Relaxed structures: RhTe2

Biaxial strain was applied to RhTe2 in the (0001) plane. Positive strain is tensile. The atoms and the rest of the lattice relaxed, so that the only stress is the imposed one.

RhTe2 (P-3m1), -2.4% biaxial strain in the (0001) plane, relaxed in PBEsol:
{"group": "P-3m1", "cell": {"a": 3.814, "c": 5.449}, "sites": [["Rh", "1a", 0, 0, 0], ["Te", "2d", "1/3", "2/3", 0.2605]]}

RhTe2 (P-3m1), -1.2% biaxial strain in the (0001) plane, relaxed in PBEsol:
{"group": "P-3m1", "cell": {"a": 3.861, "c": 5.373}, "sites": [["Rh", "1a", 0, 0, 0], ["Te", "2d", "1/3", "2/3", 0.2588]]}

RhTe2 (P-3m1), +1.2% biaxial strain in the (0001) plane, relaxed in PBEsol:
{"group": "P-3m1", "cell": {"a": 3.954, "c": 5.231}, "sites": [["Rh", "1a", 0, 0, 0], ["Te", "2d", "1/3", "2/3", 0.2547]]}

RhTe2 (P-3m1), +2.4% biaxial strain in the (0001) plane, relaxed in PBEsol:
{"group": "P-3m1", "cell": {"a": 4.001, "c": 5.163}, "sites": [["Rh", "1a", 0, 0, 0], ["Te", "2d", "1/3", "2/3", 0.252]]}

RhTe2 (P-3m1), +2.4% biaxial strain in the (0001) plane, other dimensions held, relaxed in PBEsol:
{"group": "P-3m1", "cell": {"a": 4.001, "c": 5.299}, "sites": [["Rh", "1a", 0, 0, 0], ["Te", "2d", "1/3", "2/3", 0.2475]]}
